Relaxed structures: Au2CdGeS4

Biaxial strain was applied to Au2CdGeS4 in the (100) plane. Positive strain is tensile. The atoms and the rest of the lattice relaxed, so that the only stress is the imposed one.

Au2CdGeS4 (Pmn21), -1.6% biaxial strain in the (100) plane, relaxed in r2SCAN (VASP):
{"group": "Pmn2_1", "cell": {"a": 7.971, "b": 7.085, "c": 6.482}, "sites": [["Au", "4b", 0.1963, 0.7446, 0.9498], ["Cd", "2a", 0, 0.6447, 0.5817], ["Ge", "2a", 0, 0.3036, 0.0216], ["S", "2a", 0, 0.298, 0.6821], ["S", "2a", 0, 0.5957, 0.1708], ["S", "4b", 0.2268, 0.1438, 0.1248]]}

Au2CdGeS4 (Pmn21), -1.6% biaxial strain in the (100) plane, relaxed in PBEsol (VASP):
{"group": "Pmn2_1", "cell": {"a": 7.869, "b": 6.918, "c": 6.382}, "sites": [["Au", "4b", 0.2016, 0.7563, 0.9579], ["Cd", "2a", 0, 0.6515, 0.5881], ["Ge", "2a", 0, 0.3035, 0.0171], ["S", "2a", 0, 0.2961, 0.6698], ["S", "2a", 0, 0.5991, 0.1727], ["S", "4b", 0.2285, 0.1353, 0.121]]}

Au2CdGeS4 (Pmn21), -0.8% biaxial strain in the (100) plane, relaxed in r2SCAN (VASP):
{"group": "Pmn2_1", "cell": {"a": 7.918, "b": 7.142, "c": 6.535}, "sites": [["Au", "4b", 0.1962, 0.7432, 0.9486], ["Cd", "2a", 0, 0.6415, 0.5796], ["Ge", "2a", 0, 0.3049, 0.022], ["S", "2a", 0, 0.299, 0.685], ["S", "2a", 0, 0.5949, 0.1701], ["S", "4b", 0.2279, 0.1459, 0.1258]]}

Au2CdGeS4 (Pmn21), -0.8% biaxial strain in the (100) plane, relaxed in PBEsol (VASP):
{"group": "Pmn2_1", "cell": {"a": 7.813, "b": 6.975, "c": 6.433}, "sites": [["Au", "4b", 0.2011, 0.7555, 0.9563], ["Cd", "2a", 0, 0.6488, 0.5858], ["Ge", "2a", 0, 0.3046, 0.0177], ["S", "2a", 0, 0.2973, 0.6727], ["S", "2a", 0, 0.5984, 0.172], ["S", "4b", 0.2294, 0.1367, 0.1223]]}

Au2CdGeS4 (Pmn21), +0.8% biaxial strain in the (100) plane, relaxed in r2SCAN (VASP):
{"group": "Pmn2_1", "cell": {"a": 7.832, "b": 7.258, "c": 6.64}, "sites": [["Au", "4b", 0.1964, 0.74, 0.946], ["Cd", "2a", 0, 0.6354, 0.5758], ["Ge", "2a", 0, 0.3091, 0.0231], ["S", "2a", 0, 0.3013, 0.6909], ["S", "2a", 0, 0.5952, 0.1685], ["S", "4b", 0.2297, 0.1518, 0.1276]]}

Au2CdGeS4 (Pmn21), +0.8% biaxial strain in the (100) plane, relaxed in PBEsol (VASP):
{"group": "Pmn2_1", "cell": {"a": 7.714, "b": 7.087, "c": 6.537}, "sites": [["Au", "4b", 0.2008, 0.752, 0.9531], ["Cd", "2a", 0, 0.6425, 0.5812], ["Ge", "2a", 0, 0.3073, 0.0191], ["S", "2a", 0, 0.299, 0.6786], ["S", "2a", 0, 0.5976, 0.1706], ["S", "4b", 0.2312, 0.1409, 0.1249]]}

Au2CdGeS4 (Pmn21), +1.6% biaxial strain in the (100) plane, relaxed in r2SCAN (VASP):
{"group": "Pmn2_1", "cell": {"a": 7.795, "b": 7.315, "c": 6.693}, "sites": [["Au", "4b", 0.1965, 0.738, 0.9447], ["Cd", "2a", 0, 0.632, 0.5739], ["Ge", "2a", 0, 0.3111, 0.0236], ["S", "2a", 0, 0.3021, 0.6938], ["S", "2a", 0, 0.5953, 0.1677], ["S", "4b", 0.2306, 0.1551, 0.1285]]}

Au2CdGeS4 (Pmn21), +1.6% biaxial strain in the (100) plane, relaxed in PBEsol (VASP):
{"group": "Pmn2_1", "cell": {"a": 7.675, "b": 7.143, "c": 6.589}, "sites": [["Au", "4b", 0.2009, 0.749, 0.9515], ["Cd", "2a", 0, 0.639, 0.5791], ["Ge", "2a", 0, 0.3087, 0.0197], ["S", "2a", 0, 0.2994, 0.6815], ["S", "2a", 0, 0.5972, 0.1697], ["S", "4b", 0.2322, 0.1439, 0.1263]]}

Au2CdGeS4 (Pmn21), +1.6% biaxial strain in the (100) plane, other dimensions held, relaxed in r2SCAN (VASP):
{"group": "Pmn2_1", "cell": {"a": 7.872, "b": 7.315, "c": 6.693}, "sites": [["Au", "4b", 0.1956, 0.7373, 0.9441], ["Cd", "2a", 0, 0.6332, 0.5747], ["Ge", "2a", 0, 0.3127, 0.0239], ["S", "2a", 0, 0.3029, 0.6942], ["S", "2a", 0, 0.5975, 0.1674], ["S", "4b", 0.2292, 0.1571, 0.1286]]}

Au2CdGeS4 (Pmn21), +1.6% biaxial strain in the (100) plane, other dimensions held, relaxed in PBEsol (VASP):
{"group": "Pmn2_1", "cell": {"a": 7.76, "b": 7.143, "c": 6.589}, "sites": [["Au", "4b", 0.2003, 0.7478, 0.9509], ["Cd", "2a", 0, 0.6406, 0.5801], ["Ge", "2a", 0, 0.3106, 0.0199], ["S", "2a", 0, 0.3005, 0.6818], ["S", "2a", 0, 0.5998, 0.1693], ["S", "4b", 0.2306, 0.1463, 0.1264]]}
